Relaxed structures: Ga5BN5P

In Ga5BN5P, every Ga atom was replaced by Al or In. Each began in the structure of Ga5BN5P, and the atoms and the lattice relaxed within its symmetry.

Ga5BN5P (Cm), unstable to distortion according to a learned potential, relaxed in PBEsol (VASP) (doubtful: the result may have an error that comes from the set-up or the analysis):
{"group": "Cm", "cell": {"a": 16.852, "b": 3.203, "c": 5.15, "beta": 91.23}, "sites": [["B", "2a", 0.114, 0, 0.4898], ["Ga", "2a", 0.0606, 0.5, 0.0069], ["Ga", "2a", 0.2008, 0, 0.9882], ["Ga", "2a", 0.2684, 0.5, 0.5488], ["Ga", "2a", 0.4059, 0.5, 0.9785], ["Ga", "2a", 0.4516, 0, 0.4913], ["N", "2a", 0.0676, 0.5, 0.6113], ["N", "2a", 0.1049, 0, 0.1848], ["N", "2a", 0.1987, 0, 0.6126], ["N", "2a", 0.3924, 0.5, 0.6078], ["N", "2a", 0.4537, 0, 0.1132], ["P", "2a", 0.2815, 0.5, 0.1169]]}

Al5BN5P (Cm), unstable to distortion according to a learned potential, relaxed in PBEsol (VASP) (doubtful: the result may have an error that comes from the set-up or the analysis):
{"group": "Cm", "cell": {"a": 16.718, "b": 3.163, "c": 4.966, "beta": 91.78}, "sites": [["Al", "2a", 0.0486, 0.5, 0.5069], ["Al", "2a", 0.0921, 0, 0.0208], ["Al", "2a", 0.2297, 0, 0.4239], ["Al", "2a", 0.3022, 0.5, 0.0166], ["Al", "2a", 0.4416, 0, 0.9899], ["B", "2a", 0.3859, 0.5, 0.5134], ["N", "2a", 0.0467, 0.5, 0.8891], ["N", "2a", 0.105, 0, 0.395], ["N", "2a", 0.2992, 0.5, 0.3931], ["N", "2a", 0.3966, 0.5, 0.8299], ["N", "2a", 0.434, 0, 0.3858], ["P", "2a", 0.2184, 0, 0.8856]]}

Al5BN5P (Cm), held on the lattice of Ga5BN5P, relaxed in r2SCAN (VASP) (doubtful: the result may have an error that comes from the set-up or the analysis):
{"group": "Cm", "cell": {"a": 16.852, "b": 3.226, "c": 5.161, "beta": 91.35}, "sites": [["Al", "2a", 0.0581, 0.5, 0.0155], ["Al", "2a", 0.1988, 0, 0.9779], ["Al", "2a", 0.2701, 0.5, 0.5618], ["Al", "2a", 0.4073, 0.5, 0.9785], ["Al", "2a", 0.4512, 0, 0.4926], ["B", "2a", 0.1159, 0, 0.4848], ["N", "2a", 0.0646, 0.5, 0.6188], ["N", "2a", 0.1048, 0, 0.1705], ["N", "2a", 0.2017, 0, 0.6099], ["N", "2a", 0.395, 0.5, 0.6119], ["N", "2a", 0.4526, 0, 0.1146], ["P", "2a", 0.28, 0.5, 0.1131]]}

Al5BN5P (Cm), held on the lattice of Ga5BN5P, relaxed in PBEsol (VASP) (doubtful: the result may have an error that comes from the set-up or the analysis):
{"group": "Cm", "cell": {"a": 16.858, "b": 3.202, "c": 5.151, "beta": 91.23}, "sites": [["Al", "2a", 0.0585, 0.5, 0.0141], ["Al", "2a", 0.1984, 0, 0.9794], ["Al", "2a", 0.2699, 0.5, 0.5653], ["Al", "2a", 0.4076, 0.5, 0.9768], ["Al", "2a", 0.4512, 0, 0.4911], ["B", "2a", 0.1149, 0, 0.4866], ["N", "2a", 0.0655, 0.5, 0.6157], ["N", "2a", 0.1045, 0, 0.1734], ["N", "2a", 0.2009, 0, 0.61], ["N", "2a", 0.3948, 0.5, 0.6097], ["N", "2a", 0.453, 0, 0.1133], ["P", "2a", 0.2808, 0.5, 0.1148]]}
